Relaxed structures: TiWSi4

Films of TiWSi4 with (110) faces were cut to different thicknesses. Each has the bulk's composition, and bare surfaces. Indices refer to the conventional cell of the ordered crystal (F222). The in-plane lattice was held at the bulk's, and all atoms relaxed.

TiWSi4 (F222), relaxed in LDA (GPAW):
{"group": "F222", "cell": {"a": 4.623, "b": 8.148, "c": 8.48}, "sites": [["Si", "8f", 0, 0.1525, 0], ["Si", "8i", 0.25, 0.0898, 0.25], ["Ti", "4b", 0, 0, 0.5], ["W", "4d", 0.25, 0.25, 0.75]]}

The (110) surface of TiWSi4 (F222), 4.0 Å film, relaxed in LDA (GPAW):
12
Lattice="4.6842 0 0 0 8.4803 0 0 0 16.2989" pbc="T T F"
Si 0.55 2.753 6.98
Si 0.536 7.852 6.989
Ti 2.803 1.059 7.097
Si 2.89 3.873 7.068
Si 2.88 6.722 7.073
W 0.325 5.302 7.48
W 0.937 1.062 8.819
Si 3.066 2.482 9.226
Ti 3.143 5.299 9.202
Si 3.056 8.113 9.231
Si 0.725 3.612 9.31
Si 0.712 6.993 9.319

The (110) surface of TiWSi4 (F222), 6.0 Å film, relaxed in LDA (GPAW):
18
Lattice="4.6842 0 0 0 8.4803 0 0 0 18.3096" pbc="T T F"
Si 0.031 2.274 6.419
Si 2.291 4.123 6.469
Ti 3.699 0.087 7.224
W 1.284 6.23 7.421
Si 2.396 2.137 7.817
Si 4.642 4.2 7.763
Si 1.376 0.015 8.392
Si 3.624 6.375 8.387
W 0.06 2.056 9.155
Ti 2.403 4.306 9.155
Si 3.429 0.015 9.918
Si 1.181 6.375 9.922
Si 2.409 2.137 10.492
Si 0.163 4.2 10.546
W 3.521 6.23 10.889
Ti 1.106 0.087 11.086
Si 2.514 4.123 11.841
Si 0.089 2.274 11.89

The (110) surface of TiWSi4 (F222), 8.0 Å film, relaxed in LDA (GPAW):
24
Lattice="4.6842 0 0 0 8.4803 0 0 0 20.3203" pbc="T T F"
Si 0.206 2.042 6.528
Si 2.531 4.371 6.561
Ti 3.609 8.443 7.112
W 1.252 6.331 7.331
Si 2.473 2.185 7.696
Si 0.053 4.17 7.675
Si 1.32 0.081 8.341
Si 3.609 6.323 8.357
W 0.099 2.141 9.198
Ti 2.411 4.22 9.183
Si 3.493 8.472 9.707
Si 1.198 6.343 9.801
Si 2.466 2.103 10.52
Si 0.171 4.232 10.613
W 3.565 6.381 11.122
Ti 1.253 8.46 11.138
Si 0.055 2.083 11.964
Si 2.344 4.321 11.979
Si 1.192 6.425 12.624
Si 3.612 8.41 12.645
W 2.413 2.091 12.989
Ti 0.055 4.203 13.208
Si 1.134 0.131 13.759
Si 3.459 6.282 13.792
